Computed properties of CsLuMn2O6 (P-6m2)

The starting structure is that of BaMnO3 (P6_3/mmc), with Ba replaced by equal parts of Cs and Lu in one ordered arrangement.

We optimised the atoms and lattice with plane-wave PBE in VASP, keeping the symmetry. We then ran SCAN (VASP) on the result. For comparison we relaxed it with the machine-learned potential MACE-MPA-0.

Computing times, on virtual CPUs of a shared server
Method | k-points | One run
PBE (VASP) | 7×7×7 | 4.3 min on 2 CPUs
SCAN (VASP) | 7×7×7 | 6.1 min on 4 CPUs
MACE-MPA-0 | n/a | under 1 s on 1 CPU
One run is the wall time to compute the 10-atom cell from scratch, at fixed geometry with those k-points, plus any analysis of its bands, orbitals and charges, which differs between methods.

A machine-learned potential finds that this structure, once disturbed, distorts and gains at least 290 meV per atom. The density of states is a broadened average over interpolated bands, and can be 20% or more from the value at the Fermi level itself. The formation energy's elemental references include antiferromagnetic fcc Mn. The spins were started parallel, and another order may lie lower.

The crystal is hexagonal (P-6m2). Its primitive cell in extended XYZ format, in Å:
10
Lattice="5.5794 0 0 -2.7897 4.8319 0 0 0 4.8679" pbc="T T T"
O 2.79 3.326 2.434
O -1.534 4.107 0
O 1.534 4.107 0
O 1.304 0.753 2.434
O 0 1.45 0
O 4.275 0.753 2.434
Mn 0 0 1.239
Mn 0 0 3.629
Cs 0 3.221 2.434
Lu 2.79 1.611 0

Property | Method and value
Band gap (eV) | PBE gives 0.00, SCAN gives 0.55
Formation energy (eV/atom) | PBE gives −1.714
Spin moment per atom (μB) | PBE gives 0.59, SCAN gives 0.60
Volume per atom (Å³) | PBE gives 13.12, MACE-MPA-0 gives 12.76
Density of states at E_F (states/eV per atom) | PBE gives 0.13

It has no band gap in PBE, and the states at the Fermi level are mainly Mn d and O p.

At 0 K, MACE-MPA-0 finds it unstable, with imaginary vibration at the zone centre (down to 310i cm⁻¹).